Relaxed structures: In2O3

In In2O3, one In atom in 12 was replaced by Ga, Sn or Pb. All runs used one cell of 30 atoms, in which the atoms and the lattice relaxed.

Ga substituting for In in In2O3 (R-3c), 1 in 12, relaxed in PBE (VASP):
30
Lattice="-2.7691 4.7961 0 2.7691 4.7961 0 0 0 -14.6792" pbc="T T T"
In 0 3.197 -14.366
O 0.823 4.97 -13.466
O -1.645 6.395 -13.466
O 0.822 7.82 -13.466
In 0 0 -12.56
In 0 6.395 -11.876
O -1.129 4.8 -10.982
O 1.946 6.215 -10.982
O -0.817 8.17 -10.982
In 0 3.197 -10.095
In 0 0 -9.38
O 0.824 1.789 -8.515
O -1.632 3.188 -8.515
O 0.808 4.615 -8.515
In 0 6.395 -7.653
In 0 3.197 -6.897
O -0.964 4.972 -6.073
O 1.714 6.271 -6.073
O -0.75 7.941 -6.073
Ga 0 0 -5.209
In 0 6.395 -4.562
O 0.779 1.393 -3.761
O -1.952 3.426 -3.761
O 1.174 4.774 -3.761
In 0 3.197 -2.867
In 0 0 -2.147
O -0.831 1.782 -1.275
O 1.641 3.185 -1.275
O -0.81 4.625 -1.275
In 0 6.395 -0.36

Sn substituting for In in In2O3 (R-3c), 1 in 12, relaxed in PBE (VASP):
30
Lattice="-2.7992 4.8484 0 2.7992 4.8484 0 0 0 -14.801" pbc="T T T"
In 0 3.232 -14.435
O 0.836 5.028 -13.579
O -1.662 6.459 -13.579
O 0.826 7.906 -13.579
In 0 0 -12.677
In 0 6.464 -11.98
O -1.14 4.854 -11.087
O 1.965 6.282 -11.087
O -0.824 8.257 -11.087
In 0 3.232 -10.236
In 0 0 -9.517
O 0.822 1.798 -8.604
O -1.653 3.237 -8.604
O 0.831 4.661 -8.604
In 0 6.464 -7.808
In 0 3.232 -7.062
O -0.907 5.027 -6.137
O 1.699 6.398 -6.137
O -0.791 7.969 -6.137
Sn 0 0 -5.227
In 0 6.464 -4.582
O 0.801 1.411 -3.758
O -1.978 3.449 -3.758
O 1.177 4.837 -3.758
In 0 3.232 -2.815
In 0 0 -2.034
O -0.845 1.811 -1.271
O 1.653 3.211 -1.271
O -0.808 4.675 -1.271
In 0 6.464 -0.334

Pb substituting for In in In2O3 (R-3c), 1 in 12, spin-polarized, relaxed in PBE (VASP):
30
Lattice="-2.8093 4.8659 0 2.8093 4.8659 0 0 0 -14.8541" pbc="T T T"
In 0 3.244 -14.473
O 0.831 5.047 -13.608
O -1.664 6.489 -13.608
O 0.832 7.928 -13.608
In 0 0 -12.752
In 0 6.488 -12.034
O -0.833 1.444 -11.158
O 1.976 3.423 -11.158
O -1.143 4.865 -11.158
In 0 3.244 -10.299
In 0 0 -9.599
O 0.829 1.791 -8.696
O -1.673 3.253 -8.696
O 0.844 4.688 -8.696
In 0 6.488 -7.824
In 0 3.244 -7.157
O -0.712 5.042 -6.204
O 1.608 6.594 -6.204
O -0.896 7.827 -6.204
Pb 0 0 -5.368
In 0 6.488 -4.558
O 1.122 4.879 -3.65
O -1.955 6.32 -3.65
O 0.833 8.265 -3.65
In 0 3.244 -2.766
In 0 0 -2.082
O -0.829 1.798 -1.203
O 1.667 3.249 -1.203
O -0.838 4.685 -1.203
In 0 6.488 -0.342
